Relaxed structures: Sr2Ir

The outermost plane of Ir on both faces of a (110) film of Sr2Ir was replaced by Co, Rh or Pt. The film has 9 atoms in its cell. They relaxed, at the in-plane lattice that an earlier step gave it.

A (110) film of Sr2Ir, about 8 Å thick, relaxed in PBEsol (GPAW):
9
Lattice="5.0393 0 0 0 7.1267 0 0 0 18.0375" pbc="T T F"
Sr 0 1.843 6.456
Sr 0 5.283 6.456
Ir 2.52 3.563 6.648
Ir 0 0 9.019
Sr 2.52 1.775 9.019
Sr 2.52 5.352 9.019
Ir 2.52 3.563 11.389
Sr 0 1.843 11.581
Sr 0 5.283 11.581

A (110) film of Sr2Ir, about 8 Å thick, relaxed in r2SCAN (our DFT code):
9
Lattice="5.0393 0 0 0 7.1267 0 0 0 18.0375" pbc="T T F"
Sr 0 1.839 6.406
Sr 0 5.288 6.406
Ir 2.52 3.563 6.618
Ir 0 0 9.019
Sr 2.52 1.772 9.019
Sr 2.52 5.355 9.019
Ir 2.52 3.563 11.419
Sr 0 1.839 11.631
Sr 0 5.288 11.631

A (110) film of Sr2Ir, about 8 Å thick, with Co for the outermost Ir, spin-polarized, relaxed in PBEsol (GPAW):
9
Lattice="5.0393 0 0 0 7.1267 0 0 0 18.0925" pbc="T T F"
Sr 0 1.79 6.504
Sr 0 5.337 6.504
Co 2.52 3.563 6.552
Ir 0 0 9.046
Sr 2.52 1.725 9.046
Sr 2.52 5.401 9.046
Co 2.52 3.563 11.541
Sr 0 1.79 11.588
Sr 0 5.337 11.588

A (110) film of Sr2Ir, about 8 Å thick, with Rh for the outermost Ir, relaxed in PBEsol (GPAW):
9
Lattice="5.0393 0 0 0 7.1267 0 0 0 18.0925" pbc="T T F"
Sr 0 1.821 6.474
Sr 0 5.305 6.474
Rh 2.52 3.563 6.665
Ir 0 0 9.046
Sr 2.52 1.764 9.046
Sr 2.52 5.363 9.046
Rh 2.52 3.563 11.427
Sr 0 1.821 11.619
Sr 0 5.305 11.619

A (110) film of Sr2Ir, about 8 Å thick, with Rh for the outermost Ir, relaxed in r2SCAN (our DFT code):
9
Lattice="5.0393 0 0 0 7.1267 0 0 0 18.0925" pbc="T T F"
Sr 0 1.82 6.428
Sr 0 5.307 6.428
Rh 2.52 3.563 6.63
Ir 0 0 9.046
Sr 2.52 1.763 9.046
Sr 2.52 5.364 9.046
Rh 2.52 3.563 11.463
Sr 0 1.82 11.665
Sr 0 5.307 11.665

A (110) film of Sr2Ir, about 8 Å thick, with Pt for the outermost Ir, relaxed in PBEsol (GPAW):
9
Lattice="5.0393 0 0 0 7.1267 0 0 0 18.0925" pbc="T T F"
Sr 0 1.79 6.471
Sr 0 5.337 6.471
Pt 2.52 3.563 6.643
Ir 0 0 9.046
Sr 2.52 1.753 9.046
Sr 2.52 5.374 9.046
Pt 2.52 3.563 11.45
Sr 0 1.79 11.621
Sr 0 5.337 11.621

A (110) film of Sr2Ir, about 8 Å thick, with Pt for the outermost Ir, relaxed in r2SCAN (our DFT code):
9
Lattice="5.0393 0 0 0 7.1267 0 0 0 18.0925" pbc="T T F"
Sr 0 1.785 6.427
Sr 0 5.342 6.427
Pt 2.52 3.563 6.602
Ir 0 0 9.046
Sr 2.52 1.758 9.046
Sr 2.52 5.369 9.046
Pt 2.52 3.563 11.491
Sr 0 1.785 11.665
Sr 0 5.342 11.665
